Relaxed structures: Tl6NbAsSe8

Biaxial strain was applied to Tl6NbAsSe8 in the (001) plane. Positive strain is tensile. The atoms and the rest of the lattice relaxed, so that the only stress is the imposed one.

Tl6NbAsSe8 (P-43m), relaxed in PBE (VASP):
{"group": "P-43m", "cell": {"a": 8.031}, "sites": [["As", "1b", 0.5, 0.5, 0.5], ["Nb", "1a", 0, 0, 0], ["Se", "4e", 0.174, 0.174, 0.174], ["Se", "4e", 0.3294, 0.3294, 0.6706], ["Tl", "3c", 0, 0.5, 0.5], ["Tl", "3d", 0, 0, 0.5]]}

Tl6NbAsSe8 (P-43m), -1% biaxial strain in the (001) plane, relaxed in PBE (VASP):
{"group": "P-42m", "cell": {"a": 7.951, "c": 8.078}, "sites": [["As", "1b", 0.5, 0.5, 0.5], ["Nb", "1a", 0, 0, 0], ["Se", "4n", 0.1752, 0.1752, 0.1738], ["Se", "4n", 0.3284, 0.3284, 0.6711], ["Tl", "1c", 0, 0, 0.5], ["Tl", "1d", 0.5, 0.5, 0], ["Tl", "2e", 0, 0.5, 0], ["Tl", "2f", 0, 0.5, 0.5]]}

Tl6NbAsSe8 (P-43m), -2% biaxial strain in the (001) plane, relaxed in PBE (VASP):
{"group": "P-42m", "cell": {"a": 7.87, "c": 8.13}, "sites": [["As", "1b", 0.5, 0.5, 0.5], ["Nb", "1a", 0, 0, 0], ["Se", "4n", 0.1764, 0.1764, 0.1737], ["Se", "4n", 0.3275, 0.3275, 0.6717], ["Tl", "1c", 0, 0, 0.5], ["Tl", "1d", 0.5, 0.5, 0], ["Tl", "2e", 0, 0.5, 0], ["Tl", "2f", 0, 0.5, 0.5]]}

Tl6NbAsSe8 (P-43m), -3% biaxial strain in the (001) plane, relaxed in PBE (VASP):
{"group": "P-42m", "cell": {"a": 7.79, "c": 8.186}, "sites": [["As", "1b", 0.5, 0.5, 0.5], ["Nb", "1a", 0, 0, 0], ["Se", "4n", 0.1775, 0.1775, 0.1737], ["Se", "4n", 0.3265, 0.3265, 0.6722], ["Tl", "1c", 0, 0, 0.5], ["Tl", "1d", 0.5, 0.5, 0], ["Tl", "2e", 0, 0.5, 0], ["Tl", "2f", 0, 0.5, 0.5]]}

Tl6NbAsSe8 (P-43m), -3% biaxial strain in the (001) plane, other dimensions held, relaxed in PBE (VASP):
{"group": "P-42m", "cell": {"a": 7.79, "c": 8.031}, "sites": [["As", "1b", 0.5, 0.5, 0.5], ["Nb", "1a", 0, 0, 0], ["Se", "4n", 0.1779, 0.1779, 0.176], ["Se", "4n", 0.3256, 0.3256, 0.6738], ["Tl", "1c", 0, 0, 0.5], ["Tl", "1d", 0.5, 0.5, 0], ["Tl", "2e", 0, 0.5, 0], ["Tl", "2f", 0, 0.5, 0.5]]}
